Relaxed structures from a DFT study of Se on O's site in TiO2 (I41/amd)

They can include metastable forms and reference structures, such as a clean host or a free molecule. Learned potentials proposed many of the starting structures, and made any amorphous part.

A periodic cell (O47SeTi24), relaxed in r2SCAN:
72
Lattice="0 0 9.58 -7.5551 7.5551 0 -9.4438 -1.8888 4.79" pbc="T T T"
Ti -3.762 2.868 1.211
Ti -7.464 6.344 1.28
O -5.667 2.812 1.606
O -9.522 6.224 1.666
O -3.797 2.753 3.21
O -7.564 2.879 3.16
O -7.538 6.486 3.219
O -11.359 6.714 3.207
Ti -5.675 -0.936 3.58
Ti -9.454 2.83 3.553
Ti -5.679 2.824 3.581
Ti -9.471 6.586 3.561
O -1.829 0.962 3.941
O -5.731 0.946 4.002
O -9.336 0.981 4.027
O -13.188 4.729 3.974
O -9.483 4.747 4.009
O -5.611 4.705 3.995
O -9.445 2.96 5.543
O -5.684 -0.947 5.57
O -5.717 2.822 5.58
O -13.363 2.863 5.553
O -9.489 6.646 5.565
Se -10.245 -0.94 5.833
Ti -1.886 0.987 5.936
Ti -5.626 0.933 5.975
Ti -13.197 4.725 5.966
Ti -5.658 4.685 5.98
Ti -9.451 4.825 5.986
Ti -9.352 1.218 6.077
O -7.542 0.933 6.397
O -3.788 0.973 6.36
O -15.107 4.75 6.393
O -11.343 4.734 6.392
O -7.558 4.772 6.379
O -11.407 1.358 6.464
O -1.906 0.94 7.876
O -5.644 0.905 7.972
O -9.429 1.049 8.007
O -13.223 4.73 7.958
O -9.45 4.727 7.979
O -5.664 4.681 7.955
Ti -7.556 4.724 8.342
Ti -7.526 0.936 8.388
Ti -3.755 0.946 8.389
Ti -11.354 0.978 8.368
Ti -15.093 4.715 8.405
Ti -11.345 4.726 8.39
O -7.578 -0.965 8.781
O -7.5 2.795 8.758
O -3.742 2.829 8.805
O -11.341 2.86 8.808
O -11.295 6.617 8.807
O -7.451 6.577 8.817
O -7.575 4.596 10.317
O -7.556 0.908 10.366
O -3.72 0.949 10.393
O -11.361 0.96 10.355
O -15.09 4.701 10.373
O -11.477 4.707 10.361
Ti -7.553 -0.989 10.771
Ti -7.543 2.749 10.771
Ti -11.349 2.849 10.776
Ti -11.328 6.59 10.792
O -9.444 -0.944 11.141
O -5.676 -0.94 11.183
O -13.233 2.792 11.185
O -9.456 2.822 11.166
O -7.569 -0.968 12.756
O -11.342 2.824 12.768
Ti -9.441 -0.943 13.132
Ti -13.234 2.828 13.169

A periodic cell (O47SeTi24, charge +2), relaxed in r2SCAN:
72
Lattice="0 0 9.58 -7.5551 7.5551 0 -9.4438 -1.8888 4.79" pbc="T T T"
Se -1.071 0.862 0.893
Ti -3.797 2.889 1.221
Ti -7.364 6.339 1.227
O -9.37 6.778 1.523
O -5.683 2.883 1.624
O -11.288 6.627 3.138
O -7.581 2.694 3.204
O -3.798 2.762 3.205
O -7.519 6.513 3.168
Ti -5.648 -0.956 3.593
Ti -5.681 2.804 3.6
Ti -9.439 2.993 3.565
Ti -9.415 6.711 3.6
O -1.845 0.999 3.92
O -9.431 4.767 3.907
O -5.663 0.918 3.996
O -13.14 4.718 3.978
O -5.631 4.693 3.987
O -9.48 0.557 4.408
O -9.328 2.958 5.519
O -9.456 6.652 5.518
O -5.651 -0.957 5.566
O -5.725 2.816 5.58
O -13.356 2.862 5.552
Ti -1.937 1.032 5.943
Ti -5.671 0.924 5.974
Ti -13.141 4.721 5.967
Ti -5.62 4.681 5.978
Ti -9.406 4.839 6.012
Ti -9.415 1.266 6.166
O -3.809 1.004 6.336
O -7.573 0.897 6.43
O -11.291 4.715 6.382
O -15.055 4.782 6.383
O -7.527 4.781 6.39
O -11.384 1.394 6.488
O -1.92 0.828 7.813
O -5.648 0.92 7.966
O -5.633 4.608 7.957
O -13.187 4.724 7.964
O -9.415 4.749 7.951
O -9.446 1.014 8.063
Ti -7.512 4.622 8.344
Ti -7.522 0.89 8.391
Ti -3.778 0.976 8.36
Ti -11.378 1.055 8.393
Ti -15.063 4.691 8.404
Ti -11.315 4.77 8.397
O -7.559 -0.98 8.779
O -7.514 2.777 8.782
O -3.673 2.83 8.803
O -11.344 2.9 8.84
O -7.352 6.509 8.805
O -11.325 6.637 8.792
O -7.523 0.889 10.375
O -11.352 0.986 10.38
O -3.852 0.984 10.38
O -7.635 4.599 10.363
O -15.081 4.691 10.361
O -11.244 4.767 10.397
Ti -7.556 -0.997 10.754
Ti -7.545 2.712 10.797
Ti -11.311 2.879 10.8
Ti -11.418 6.645 10.767
O -9.435 -0.954 11.122
O -5.666 -0.96 11.167
O -9.434 2.801 11.194
O -13.193 2.872 11.187
O -7.539 -0.994 12.744
O -11.295 2.774 12.8
Ti -9.42 -1.14 13.036
Ti -13.207 2.824 13.169

A periodic cell (O47SeTi24, charge +1, atomic moments summing to 0.8 μB), relaxed in r2SCAN:
72
Lattice="0 0 9.58 -7.5551 7.5551 0 -9.4438 -1.8888 4.79" pbc="T T T"
Se -0.911 0.885 1.025
Ti -3.783 2.887 1.209
Ti -7.393 6.336 1.265
O -5.679 2.849 1.61
O -9.447 6.511 1.575
O -7.571 2.805 3.176
O -3.806 2.761 3.204
O -7.523 6.471 3.198
O -11.332 6.65 3.171
Ti -5.663 -0.942 3.585
Ti -9.456 2.785 3.571
Ti -5.687 2.821 3.59
Ti -9.453 6.588 3.587
O -1.847 0.969 3.938
O -5.698 0.935 3.997
O -13.179 4.729 3.975
O -9.47 4.728 3.97
O -5.616 4.7 3.996
O -9.4 0.896 4.128
O -9.481 6.644 5.54
O -5.659 -0.95 5.565
O -5.737 2.82 5.585
O -13.364 2.869 5.551
O -9.37 2.95 5.558
Ti -1.927 1.003 5.933
Ti -5.668 0.927 5.973
Ti -13.162 4.726 5.966
Ti -5.648 4.683 5.979
Ti -9.43 4.825 5.981
Ti -9.408 1.234 6.129
O -3.81 0.981 6.349
O -7.579 0.877 6.404
O -11.318 4.717 6.39
O -15.072 4.785 6.391
O -7.549 4.794 6.382
O -11.404 1.37 6.472
O -1.926 0.898 7.856
O -5.662 0.921 7.964
O -9.451 1.041 8.035
O -13.205 4.725 7.965
O -9.437 4.745 7.964
O -5.66 4.657 7.955
Ti -7.55 4.691 8.342
Ti -7.532 0.924 8.386
Ti -11.383 0.991 8.39
Ti -3.773 0.967 8.367
Ti -15.073 4.713 8.416
Ti -11.327 4.737 8.394
O -7.583 -0.968 8.783
O -7.513 2.796 8.761
O -3.734 2.837 8.797
O -11.354 2.876 8.83
O -11.339 6.629 8.797
O -7.405 6.569 8.813
O -7.634 4.599 10.335
O -7.548 0.904 10.364
O -11.375 0.966 10.368
O -3.766 0.976 10.381
O -15.088 4.705 10.372
O -11.331 4.739 10.39
Ti -7.559 -0.985 10.766
Ti -7.548 2.739 10.781
Ti -11.333 2.868 10.79
Ti -11.38 6.631 10.764
O -9.453 -0.948 11.148
O -5.676 -0.936 11.171
O -13.22 2.842 11.181
O -9.452 2.769 11.193
O -7.563 -0.962 12.754
O -11.332 2.803 12.785
Ti -9.445 -1.013 13.085
Ti -13.233 2.834 13.164

A periodic cell (O47SeTi24, charge +3, atomic moments summing to 0.8 μB), relaxed in r2SCAN:
72
Lattice="0 0 9.58 -7.5551 7.5551 0 -9.4438 -1.8888 4.79" pbc="T T T"
Ti -3.866 2.826 1.189
Ti -7.724 6.335 1.273
O -5.721 2.824 1.612
O -9.473 6.762 1.593
O -7.607 2.735 3.195
O -3.823 2.812 3.19
O -7.578 6.523 3.193
O -11.34 6.601 3.151
Ti -5.644 -0.957 3.575
Ti -5.705 2.805 3.597
Ti -9.482 2.898 3.58
Ti -9.488 6.668 3.606
O -5.696 0.921 4.001
O -1.869 0.968 3.997
O -13.216 4.723 3.995
O -9.453 4.733 3.973
O -5.696 4.692 3.988
O -9.509 0.815 4.186
O -5.461 -0.954 5.587
O -13.264 2.826 5.587
O -5.721 2.824 5.59
O -9.452 2.934 5.593
O -9.506 6.65 5.57
Se -8.076 -0.976 5.833
Ti -5.558 0.945 5.973
Ti -1.888 1.003 5.984
Ti -13.082 4.684 5.967
Ti -5.658 4.681 5.989
Ti -9.413 4.841 6.011
Ti -9.621 1.225 6.061
O -7.625 0.913 6.301
O -15.17 4.755 6.276
O -11.402 0.915 6.394
O -3.763 1.029 6.382
O -11.297 4.662 6.398
O -7.559 4.773 6.407
O -5.709 0.942 7.921
O -13.257 4.694 7.918
O -1.901 0.936 7.966
O -9.48 1.019 7.985
O -9.45 4.787 7.981
O -5.694 4.761 7.981
Ti -7.582 0.946 8.398
Ti -11.4 0.967 8.406
Ti -3.799 0.964 8.384
Ti -15.12 4.676 8.421
Ti -11.346 4.724 8.401
Ti -7.557 4.693 8.367
O -7.574 -0.961 8.719
O -11.371 2.848 8.795
O -7.561 2.836 8.762
O -3.833 2.84 8.782
O -11.381 6.617 8.762
O -7.605 6.69 8.945
O -7.588 0.909 10.328
O -3.827 0.957 10.343
O -15.108 4.701 10.33
O -11.356 0.964 10.37
O -7.632 4.614 10.391
O -11.3 4.733 10.37
Ti -7.506 -0.99 10.731
Ti -11.369 6.633 10.729
Ti -7.598 2.722 10.811
Ti -11.357 2.857 10.785
O -5.652 -0.933 11.132
O -9.448 -0.943 11.157
O -13.241 2.844 11.187
O -9.475 2.803 11.205
O -7.525 -0.988 12.63
O -11.354 2.795 12.782
Ti -9.446 -0.957 13.047
Ti -13.247 2.833 13.178

A periodic cell (O47SeTi24, charge +6), relaxed in r2SCAN:
72
Lattice="0 0 9.58 -7.5551 7.5551 0 -9.4438 -1.8888 4.79" pbc="T T T"
Ti -3.883 2.786 1.19
Ti -7.702 6.292 1.272
O -5.732 2.808 1.63
O -9.428 6.778 1.563
O -11.275 6.62 3.143
O -7.622 2.673 3.21
O -3.833 2.803 3.197
O -7.529 6.537 3.174
Ti -5.529 -0.953 3.419
Ti -5.716 2.81 3.575
Ti -9.49 2.992 3.572
Ti -9.413 6.705 3.599
O -9.429 4.762 3.944
O -5.65 0.901 4.038
O -1.846 0.991 3.965
O -5.696 4.693 4.01
O -13.145 4.752 4.034
O -9.514 0.597 4.333
Se -7.629 -0.968 5.482
O -9.464 6.656 5.54
O -5.9 -0.957 5.616
O -13.348 2.81 5.604
O -5.806 2.85 5.616
O -9.409 2.936 5.57
Ti -1.919 1.012 5.917
Ti -5.547 1.101 5.99
Ti -13.044 4.546 5.994
Ti -5.663 4.725 6.022
Ti -9.386 4.858 6.016
Ti -9.661 1.249 6.071
O -7.679 0.567 6.329
O -3.803 0.914 6.328
O -15.192 5.038 6.333
O -11.429 0.989 6.397
O -11.298 4.731 6.368
O -7.554 4.784 6.425
O -1.97 0.937 7.908
O -5.751 0.987 7.905
O -13.257 4.663 7.915
O -9.465 1.006 7.962
O -9.448 4.814 7.977
O -5.697 4.793 8.004
Ti -11.431 1.004 8.404
Ti -3.855 0.977 8.385
Ti -7.556 4.629 8.373
Ti -11.329 4.729 8.408
Ti -7.614 0.909 8.469
Ti -15.085 4.677 8.487
O -7.554 -0.967 8.797
O -7.577 2.818 8.757
O -3.843 2.845 8.781
O -11.348 2.859 8.793
O -11.399 6.624 8.756
O -7.571 6.76 9.019
O -3.835 0.951 10.331
O -7.603 0.902 10.364
O -11.403 0.971 10.369
O -7.59 4.599 10.401
O -15.097 4.708 10.38
O -11.3 4.739 10.368
Ti -11.298 6.617 10.685
Ti -7.531 -0.985 10.771
Ti -7.613 2.712 10.847
Ti -11.351 2.851 10.792
O -9.466 -0.945 11.118
O -5.635 -0.933 11.125
O -13.242 2.849 11.204
O -9.48 2.84 11.2
O -7.525 -0.981 12.729
O -11.343 2.766 12.799
Ti -9.589 -1.005 12.973
Ti -13.241 2.839 13.155

A periodic cell (O47SeTi24, charge +6), relaxed in r2SCAN:
72
Lattice="0 0 9.58 -7.5551 7.5551 0 -9.4438 -1.8888 4.79" pbc="T T T"
Ti -3.843 2.749 1.186
Ti -7.687 6.226 1.289
O -5.721 2.747 1.627
O -9.44 6.748 1.58
O -7.605 2.623 3.204
O -3.82 2.833 3.193
O -11.298 6.628 3.211
O -7.534 6.577 3.161
Ti -5.568 -0.982 3.554
Ti -5.674 2.752 3.571
Ti -9.473 3 3.56
Ti -9.414 6.728 3.59
O -9.389 4.768 3.921
O -1.826 1.002 3.996
O -5.761 4.652 4.001
O -5.619 0.895 4.086
O -13.107 4.744 4.075
O -9.501 0.628 4.322
O -9.425 6.67 5.542
O -13.24 2.765 5.598
O -5.665 2.905 5.634
O -9.494 2.977 5.551
O -6.041 -0.963 5.766
Ti -1.94 1.013 5.974
Ti -5.562 1.138 6.008
Ti -9.64 1.279 6.044
Ti -13.075 4.515 5.995
Ti -5.65 4.778 6.042
Ti -9.42 4.884 6.008
Se -7.704 -0.964 6.28
O -7.6 0.927 6.293
O -15.114 4.67 6.308
O -3.803 0.83 6.365
O -11.404 0.911 6.403
O -11.307 4.826 6.39
O -7.542 4.827 6.428
O -9.469 1.01 7.942
O -5.711 1.035 7.944
O -7.543 -0.959 7.984
O -1.967 0.904 7.96
O -13.217 4.583 7.96
O -9.435 4.819 7.97
O -5.679 4.825 7.997
Ti -3.846 0.915 8.405
Ti -11.399 0.993 8.405
Ti -7.588 1.114 8.367
Ti -15.06 4.517 8.382
Ti -11.323 4.73 8.414
Ti -7.556 4.748 8.364
O -3.82 2.824 8.776
O -11.291 2.85 8.806
O -7.572 2.876 8.754
O -11.439 6.597 8.806
O -7.579 6.694 9.029
O -7.57 0.776 10.22
O -15.098 4.841 10.238
O -3.834 0.92 10.358
O -11.468 0.961 10.385
O -7.639 4.533 10.437
O -11.271 4.729 10.396
Ti -11.344 2.845 10.78
Ti -11.317 6.59 10.763
Ti -7.603 2.64 10.861
Ti -7.545 -0.985 10.989
O -9.472 -0.908 11.196
O -5.655 -0.949 11.245
O -9.466 2.735 11.191
O -13.236 2.933 11.204
O -7.571 -1.021 12.815
O -11.328 2.774 12.791
Ti -9.583 -1.002 13.062
Ti -13.205 2.795 13.168

A periodic cell (O47SeTi24, charge +5, atomic moments summing to 0.8 μB), relaxed in r2SCAN:
72
Lattice="0 0 9.58 -7.5551 7.5551 0 -9.4438 -1.8888 4.79" pbc="T T T"
Ti -3.86 2.764 1.19
Ti -7.681 6.274 1.26
O -5.719 2.835 1.629
O -9.434 6.785 1.569
O -7.593 2.664 3.22
O -3.814 2.803 3.193
O -11.302 6.613 3.161
O -7.531 6.605 3.155
Ti -5.626 -0.963 3.466
Ti -5.69 2.805 3.582
Ti -9.47 2.978 3.576
Ti -9.438 6.714 3.58
O -9.404 4.76 3.926
O -1.845 0.988 3.989
O -5.73 4.675 4.014
O -5.625 0.875 4.064
O -13.14 4.767 4.067
O -9.51 0.703 4.276
O -9.414 6.666 5.54
O -13.236 2.782 5.597
O -5.678 2.865 5.616
O -9.506 2.983 5.589
O -6.026 -0.961 5.784
Se -7.76 -0.929 6.011
Ti -1.903 1.006 5.977
Ti -5.541 1.102 5.99
Ti -9.645 1.288 6.049
Ti -13.098 4.537 5.994
Ti -5.664 4.74 6.039
Ti -9.425 4.889 6.031
O -7.607 0.903 6.252
O -15.126 4.703 6.306
O -3.781 0.841 6.361
O -11.405 0.931 6.395
O -7.556 4.744 6.429
O -11.323 4.83 6.39
O -9.441 0.94 7.938
O -1.923 0.937 7.945
O -5.719 0.996 7.925
O -13.239 4.621 7.961
O -9.446 4.822 7.976
O -5.685 4.793 8.017
Ti -3.81 0.939 8.391
Ti -11.397 0.977 8.403
Ti -7.574 0.952 8.444
Ti -15.092 4.634 8.442
Ti -11.346 4.734 8.412
Ti -7.56 4.667 8.366
O -7.506 -0.974 8.758
O -11.295 2.84 8.796
O -7.578 2.83 8.776
O -3.822 2.832 8.773
O -11.41 6.61 8.784
O -7.574 6.727 9.007
O -7.579 0.895 10.347
O -3.839 0.938 10.347
O -11.427 0.962 10.382
O -7.68 4.579 10.41
O -15.129 4.706 10.363
O -11.282 4.732 10.38
Ti -11.309 6.598 10.746
Ti -7.541 -0.998 10.755
Ti -7.602 2.696 10.847
Ti -11.344 2.842 10.788
O -9.451 -0.914 11.154
O -5.657 -0.95 11.165
O -9.473 2.777 11.214
O -13.234 2.887 11.212
O -7.545 -0.988 12.718
O -11.333 2.793 12.796
Ti -9.474 -0.977 13.025
Ti -13.218 2.819 13.163

A periodic cell (O47SeTi24, charge +4), relaxed in r2SCAN:
72
Lattice="0 0 9.58 -7.5551 7.5551 0 -9.4438 -1.8888 4.79" pbc="T T T"
Ti -3.908 2.903 1.199
Ti -7.365 6.33 1.244
Se -1.52 0.983 1.424
O -9.332 6.559 1.514
O -5.692 2.934 1.63
O -3.741 2.836 3.146
O -11.262 6.627 3.121
O -1.715 0.958 3.202
O -7.544 2.744 3.195
O -7.477 6.472 3.191
Ti -5.573 -0.956 3.619
Ti -9.42 2.801 3.578
Ti -5.65 2.818 3.627
Ti -9.369 6.485 3.559
O -5.565 0.942 3.995
O -13.104 4.718 4
O -9.422 4.694 3.962
O -5.572 4.697 4.019
O -9.388 0.858 4.208
O -9.406 6.77 5.435
O -5.593 -0.951 5.565
O -5.74 2.815 5.601
O -13.206 2.853 5.6
O -9.321 2.986 5.612
Ti -5.644 0.928 5.965
Ti -13.125 4.739 5.99
Ti -5.617 4.693 5.993
Ti -9.375 4.876 6.031
Ti -9.282 1.265 6.084
Ti -1.942 0.973 6.225
O -11.249 1.048 6.325
O -7.531 0.762 6.39
O -3.781 0.941 6.416
O -15.022 4.788 6.401
O -11.246 4.783 6.401
O -7.505 4.824 6.408
O -5.687 0.971 7.955
O -9.402 1.078 8.008
O -13.148 4.725 7.981
O -9.372 4.838 7.974
O -5.625 4.761 7.994
O -1.88 0.985 8.051
Ti -7.546 0.872 8.405
Ti -11.329 1.083 8.403
Ti -7.492 4.64 8.368
Ti -15.025 4.679 8.401
Ti -11.28 4.785 8.385
Ti -3.895 0.982 8.46
O -7.56 -0.98 8.796
O -7.519 2.825 8.758
O -3.749 2.848 8.816
O -11.282 2.875 8.795
O -11.278 6.626 8.805
O -7.45 6.788 8.989
O -11.321 0.811 10.257
O -7.476 0.896 10.367
O -4.13 0.945 10.361
O -7.533 4.618 10.361
O -15.067 4.693 10.376
O -11.272 4.7 10.4
Ti -7.501 -1.021 10.758
Ti -7.558 2.71 10.792
Ti -11.32 2.863 10.795
Ti -11.424 6.591 10.765
O -5.651 -1.086 11.178
O -9.4 -0.961 11.218
O -9.424 2.734 11.199
O -13.173 2.771 11.188
O -7.471 -0.899 12.777
O -11.285 2.759 12.769
Ti -9.302 -0.921 13.062
Ti -13.184 2.846 13.183

A periodic cell (O47SeTi24, charge +3, atomic moments summing to 0.8 μB), relaxed in r2SCAN:
72
Lattice="0 0 9.58 -7.5551 7.5551 0 -9.4438 -1.8888 4.79" pbc="T T T"
Ti -3.848 2.795 1.157
Ti -7.636 6.306 1.192
O -5.71 2.817 1.585
O -9.432 6.722 1.561
O -7.53 6.654 3.142
O -7.589 2.694 3.177
O -3.803 2.872 3.155
O -11.298 6.591 3.164
Ti -9.46 2.927 3.535
Ti -5.62 -0.967 3.566
Ti -5.684 2.816 3.556
Ti -9.426 6.676 3.562
O -9.364 4.757 3.936
O -5.583 0.937 3.971
O -1.882 0.973 3.992
O -13.17 4.71 3.989
O -5.737 4.696 3.991
O -9.54 0.868 4.125
O -9.629 2.982 5.549
O -9.396 6.657 5.544
O -5.746 -0.951 5.578
O -13.194 2.8 5.564
O -5.637 2.838 5.564
Ti -5.543 1.025 5.925
Ti -1.881 0.995 5.982
Ti -9.644 1.261 5.975
Ti -13.145 4.635 5.955
Ti -5.67 4.706 6.014
Ti -9.431 4.86 5.997
Se -7.946 -0.785 6.184
O -7.629 1.112 6.156
O -15.139 4.671 6.31
O -11.394 0.83 6.364
O -3.757 0.914 6.351
O -7.573 4.637 6.396
O -11.332 4.831 6.376
O -5.724 0.903 7.867
O -9.458 0.953 7.914
O -13.242 4.632 7.929
O -1.919 0.943 7.965
O -9.448 4.787 7.962
O -5.694 4.765 7.985
Ti -7.572 0.814 8.347
Ti -7.57 4.584 8.34
Ti -3.799 0.923 8.368
Ti -11.383 0.953 8.378
Ti -15.104 4.649 8.413
Ti -11.353 4.724 8.373
O -7.557 2.773 8.741
O -11.303 2.837 8.761
O -3.842 2.818 8.754
O -11.38 6.603 8.769
O -7.405 -1.029 8.915
O -7.588 6.731 8.95
O -7.612 0.876 10.312
O -3.853 0.928 10.332
O -11.362 0.952 10.356
O -7.632 4.584 10.361
O -15.177 4.667 10.394
O -11.315 4.723 10.354
Ti -11.327 6.605 10.748
Ti -7.501 -1.024 10.807
Ti -7.59 2.669 10.774
Ti -11.354 2.845 10.753
O -5.648 -0.977 11.189
O -9.434 -0.93 11.2
O -13.235 2.839 11.172
O -9.465 2.807 11.175
O -11.34 2.812 12.742
O -7.533 -0.94 12.784
Ti -9.434 -0.926 13.067
Ti -13.217 2.819 13.147

A periodic cell (O47SeTi24, charge +3, atomic moments summing to 0.8 μB), relaxed in r2SCAN:
72
Lattice="0 0 9.58 -7.5551 7.5551 0 -9.4438 -1.8888 4.79" pbc="T T T"
Ti -3.842 2.831 1.17
Ti -7.747 6.343 1.257
O -5.704 2.809 1.593
O -9.481 6.76 1.569
O -11.333 6.627 3.128
O -7.591 2.732 3.174
O -3.807 2.801 3.168
O -7.559 6.524 3.161
Ti -5.638 -0.952 3.548
Ti -9.46 2.961 3.547
Ti -5.69 2.799 3.575
Ti -9.484 6.702 3.582
O -9.446 4.754 3.926
O -5.712 0.915 3.983
O -1.852 0.976 3.968
O -13.163 4.722 3.968
O -5.681 4.689 3.96
O -9.463 0.719 4.232
O -9.459 2.966 5.539
O -9.5 6.661 5.543
O -5.479 -0.951 5.566
O -13.278 2.837 5.566
O -5.679 2.832 5.564
Se -8.091 -1.056 5.766
Ti -13.039 4.685 5.934
Ti -5.597 0.944 5.959
Ti -1.906 1.017 5.967
Ti -9.577 1.264 6.045
Ti -5.634 4.679 5.966
Ti -9.389 4.859 6.003
O -15.144 4.806 6.236
O -7.596 1.033 6.335
O -11.381 0.959 6.375
O -3.776 1.04 6.359
O -11.275 4.681 6.379
O -7.539 4.773 6.382
O -5.686 0.919 7.925
O -1.896 0.937 7.929
O -13.248 4.694 7.887
O -9.473 1.016 7.968
O -9.434 4.764 7.953
O -5.67 4.766 7.956
Ti -7.531 4.69 8.348
Ti -11.385 0.982 8.376
Ti -7.57 0.951 8.352
Ti -3.797 0.971 8.357
Ti -15.105 4.673 8.426
Ti -11.339 4.733 8.386
O -7.569 -0.96 8.685
O -11.357 6.618 8.74
O -7.539 2.836 8.753
O -3.815 2.843 8.764
O -11.364 2.854 8.776
O -7.628 6.654 8.895
O -7.596 0.914 10.312
O -11.343 0.975 10.347
O -3.804 0.967 10.32
O -15.089 4.706 10.31
O -11.31 4.743 10.35
O -7.563 4.624 10.366
Ti -7.515 -0.969 10.7
Ti -11.381 6.638 10.704
Ti -7.577 2.723 10.782
Ti -11.34 2.855 10.761
O -9.449 -0.942 11.119
O -5.656 -0.906 11.11
O -13.221 2.861 11.17
O -9.459 2.858 11.168
O -7.52 -1.037 12.605
O -11.324 2.758 12.761
Ti -9.448 -0.999 13.006
Ti -13.222 2.832 13.152

A periodic cell (O95SeTi48), relaxed in r2SCAN:
144
Lattice="0 -7.5551 9.58 0 7.5551 9.58 -11.3326 -7.5551 0" pbc="T T T"
O -3.918 -2.862 0.767
Ti -7.526 -4.724 1.188
O -5.678 -4.763 1.6
O -1.968 -1.357 1.688
O -11.322 -8.619 3.228
O -7.554 -4.72 3.185
O -3.791 -4.722 3.169
O -3.8 -0.853 3.225
Ti -9.429 -8.494 3.623
Ti -9.427 -4.711 3.623
Ti -5.666 -4.722 3.597
Ti -1.923 -0.986 3.597
O -9.473 -6.605 3.987
O -5.663 -6.61 4
O -1.945 -2.856 4.026
O -5.663 -2.828 3.99
O -1.837 0.944 3.978
O -9.416 -8.497 5.58
O -9.415 -4.716 5.581
O -5.671 -4.72 5.573
O -1.888 -4.734 5.573
O -1.903 -0.957 5.587
O -5.665 -0.944 5.584
O -1.904 2.842 5.584
Ti -1.892 0.939 5.948
Ti -9.425 -10.395 5.981
Ti -9.421 -6.605 5.987
Ti -5.653 -6.611 5.985
Ti -9.423 -2.816 5.983
Ti -5.661 -2.829 5.977
Ti -1.902 -2.847 5.988
O -11.328 -10.39 6.368
O -11.322 -6.609 6.35
O -7.54 -6.608 6.39
O -3.789 -6.61 6.388
O -11.329 -2.832 6.369
O -7.544 -2.819 6.386
O -3.782 -2.846 6.394
O -3.781 0.943 6.363
O -1.904 -6.613 7.902
O -1.889 0.946 7.934
O -9.427 -10.36 7.953
O -9.425 -6.608 7.954
O -5.652 -6.609 7.983
O -9.425 -2.854 7.955
O -1.887 -2.864 7.977
O -5.665 -2.842 7.967
O -5.661 0.947 7.971
O -1.886 4.752 7.978
Ti -11.329 -10.393 8.328
Ti -11.327 -2.831 8.327
Ti 0 0.944 8.306
Ti -7.551 -10.384 8.38
Ti -7.54 -6.611 8.382
Ti -3.766 -6.608 8.401
Ti -7.548 -2.837 8.381
Ti -3.786 -2.832 8.383
Ti -7.549 0.944 8.376
Ti -3.765 0.947 8.353
O -11.318 -8.476 8.736
O -11.316 -4.744 8.737
O -11.223 -12.251 8.82
O -7.545 -8.498 8.789
O -3.745 -8.493 8.817
O -7.545 -4.723 8.789
O -3.745 -4.724 8.815
O -11.22 -0.971 8.822
O -7.542 -0.946 8.784
O -3.741 -0.94 8.76
O -3.744 2.834 8.763
O -3.921 -2.799 10.344
O -0.003 -2.71 10.31
O -3.796 0.946 10.341
O -0.036 0.946 10.327
O -0.009 4.599 10.311
O -7.564 -10.389 10.37
O -7.54 -6.61 10.368
O -3.729 -6.608 10.411
O -7.562 -2.831 10.37
O -7.594 0.945 10.364
Se -0.828 -6.607 10.64
Ti -7.552 -8.498 10.776
Ti -3.771 -8.531 10.803
Ti -7.552 -4.725 10.777
Ti -3.769 -4.681 10.799
Ti -7.526 -0.942 10.767
Ti -3.777 -0.932 10.755
Ti -0.006 -0.879 10.761
Ti -3.785 2.83 10.757
Ti -0.009 2.768 10.761
Ti -11.254 -12.008 10.872
Ti -11.248 -1.213 10.869
O -9.439 -12.264 11.188
O -9.45 -8.463 11.177
O -5.674 -8.512 11.197
O -9.452 -4.755 11.176
O -5.674 -4.709 11.197
O -9.437 -0.953 11.187
O -5.676 -0.899 11.178
O -1.904 -0.945 11.168
O -1.907 2.828 11.168
O -1.968 -4.306 11.267
O -3.787 -0.942 12.747
O -0.014 2.844 12.748
O -11.322 -12.152 12.809
O -7.571 -8.496 12.761
O -3.802 -4.811 12.802
O -7.572 -4.72 12.761
O -0.014 -0.952 12.75
O -7.555 -0.94 12.763
Ti -9.455 -8.49 13.164
Ti -5.688 -8.488 13.176
Ti -9.456 -4.72 13.162
Ti -5.687 -4.726 13.174
Ti -1.924 -4.693 13.179
Ti -5.665 -0.941 13.171
Ti -1.905 -0.946 13.163
Ti -1.906 2.819 13.161
O -1.907 0.942 13.544
O -9.412 -10.375 13.577
O -9.458 -6.607 13.572
O -5.739 -6.607 13.588
O -9.414 -2.839 13.576
O -5.662 -2.832 13.57
O -1.944 -2.813 13.606
O -9.446 -8.493 15.157
O -9.445 -4.721 15.156
O -5.663 -4.718 15.164
O -5.67 -0.943 15.153
O -1.886 -0.937 15.15
Ti -9.443 -6.606 15.56
Ti -5.671 -6.608 15.563
Ti -5.661 -2.833 15.559
Ti -1.902 -2.825 15.569
Ti -1.901 0.942 15.554
O -11.329 -6.611 15.949
O -7.557 -6.609 15.974
O -7.544 -2.843 15.965
O -3.781 -2.82 15.976
O -5.666 -2.821 17.548
O -9.437 -6.61 17.551
Ti -11.317 -6.611 17.925
Ti -3.786 -2.828 17.964
O -7.543 -4.72 18.364
